Crystal record: ZnNbF6 (P312)

The starting structure is a calculated one from the Alexandria database (agm005746646).

Method
r2SCAN: meta-GGA DFT (our DFT code), gave the structure
PBEsol: plane-wave DFT (our DFT code), relaxed for itself
SevenNet-0: machine-learned potential, relaxed for itself

Computing times, on virtual CPUs of a shared AMD EPYC server
Method | k-points | One run
r2SCAN (our DFT code) | 9×9×8 | 72 s on 1 CPU
r2SCAN (VASP) | 9×9×8 | not given
PBEsol (our DFT code) | 9×9×8 | 36 s on 1 CPU
r2SCAN (our DFT code, second run) | 9×9×8 | 43 s on 1 CPU
SevenNet-0 | n/a | under 1 s on 1 CPU
PBEsol+DMFT (w2dynamics) | 8×8×8 | not given
One run is the wall time to compute the 8-atom cell from scratch, at fixed geometry with those k-points, plus any analysis of its bands, orbitals and charges, which differs between methods. DMFT's k-points and times are for primitive cells, which can have fewer atoms, and one run covers its bands and all the iterations of its loop.

The density of states is a broadened average over interpolated bands, and can be 20% or more from the value at the Fermi level itself.

Structure
The crystal is trigonal (P312). Its primitive cell in POSCAR format:
ZnNbF6
1.0
4.9584 0 0
-2.4792 4.2941 0
0 0 4.7959
F Zn Nb
6 1 1
Direct
0.021 0.338 0.2525
0.662 0.683 0.2525
0.317 0.979 0.2525
0.662 0.979 0.7475
0.317 0.338 0.7475
0.021 0.683 0.7475
0 0 0
0.3333 0.6667 0.5

Properties
Formation energy (eV/atom): r2SCAN gives −2.923, PBEsol gives −2.660, SevenNet-0 gives −2.610
Volume per atom (Å³): r2SCAN gives 12.76, PBEsol gives 12.87, SevenNet-0 gives 13.79
Bulk modulus (GPa): PBEsol gives 48, SevenNet-0 gives 33
Density of states at E_F (states/eV per atom): r2SCAN gives 1.55, PBEsol gives 1.52
Shear modulus (GPa): PBEsol gives 23, SevenNet-0 gives 15
Debye temperature from elasticity (K): PBEsol gives 321, SevenNet-0 gives 261
Highest phonon at Γ (cm⁻¹): PBEsol gives 595, SevenNet-0 gives 514

It has no band gap in r2SCAN, and the states at the Fermi level are mainly Nb d. The hybrid HSE06 in our DFT code has no result, as its electronic state failed the program's own checks. The hybrid HSEsol in our DFT code has no result, as its electronic state failed the program's own checks. Dynamical mean-field theory (PBEsol+DMFT in w2dynamics; U = 3.1 eV and J = 0.48 eV on Nb d; a static U of 12 eV on F p) describes the paramagnet at 600 K. Such results depend on U and J, and a gap is typically 0.6 eV off. The paramagnet is an insulator, whose states are 86% Nb d just below the gap and 88% just above. It has a gap of about 0.9 eV and unscreened d moments of up to 0.9 μB.

Stability
At 0 K, PBEsol finds no imaginary vibration at the zone centre.